Relaxed structures: SrCuNiP2

The Ni and Cu atoms of SrCuNiP2 were arranged in different patterns on the sites that they share. All patterns used one cell of 15 atoms with 6 of these sites, and the atoms and the lattice relaxed.

SrCuNiP2 (F222), I-4m2 order, relaxed in r2SCAN (VASP):
{"group": "F222", "cell": {"a": 5.719, "b": 5.721, "c": 9.688}, "sites": [["Cu", "4c", 0.25, 0.25, 0.25], ["Ni", "4d", 0.25, 0.25, 0.75], ["P", "8g", 0, 0, 0.3738], ["Sr", "4a", 0, 0, 0]]}

SrCuNiP2 (F222), I-4m2 order, relaxed in PBEsol (VASP):
{"group": "F222", "cell": {"a": 5.665, "b": 5.667, "c": 9.595}, "sites": [["Cu", "4d", 0.25, 0.25, 0.75], ["Ni", "4c", 0.25, 0.25, 0.25], ["P", "8g", 0, 0, 0.3749], ["Sr", "4a", 0, 0, 0]]}

SrCuNiP2 (F222), F222 order, relaxed in PBEsol (VASP):
{"group": "F222", "cell": {"a": 5.678, "b": 9.566, "c": 17.014}, "sites": [["Cu", "4a", 0, 0, 0], ["Cu", "8g", 0, 0, 0.1662], ["Ni", "4b", 0, 0, 0.5], ["Ni", "8g", 0, 0, 0.3333], ["P", "8i", 0.25, 0.1248, 0.75], ["P", "16k", 0.2391, 0.1251, 0.4167], ["Sr", "4c", 0.25, 0.25, 0.25], ["Sr", "8h", 0.25, 0.25, 0.5835]]}

SrCuNiP2 (C2), relaxed in PBEsol (VASP):
{"group": "C2", "cell": {"a": 5.675, "b": 17.035, "c": 5.562, "beta": 120.63}, "sites": [["Cu", "2b", 0, 0.2486, 0.5], ["Cu", "2b", 0, 0.7486, 0.5], ["Cu", "2b", 0, 0.9192, 0.5], ["Ni", "2b", 0, 0.082, 0.5], ["Ni", "2b", 0, 0.4188, 0.5], ["Ni", "2b", 0, 0.5828, 0.5], ["P", "4c", 0.1206, 0.5026, 0.2529], ["P", "4c", 0.1245, 0.1616, 0.2499], ["P", "4c", 0.1296, 0.8358, 0.2486], ["Sr", "2a", 0, 0.3332, 0], ["Sr", "2a", 0, 0.6671, 0], ["Sr", "2a", 0, 0.9997, 0]]}
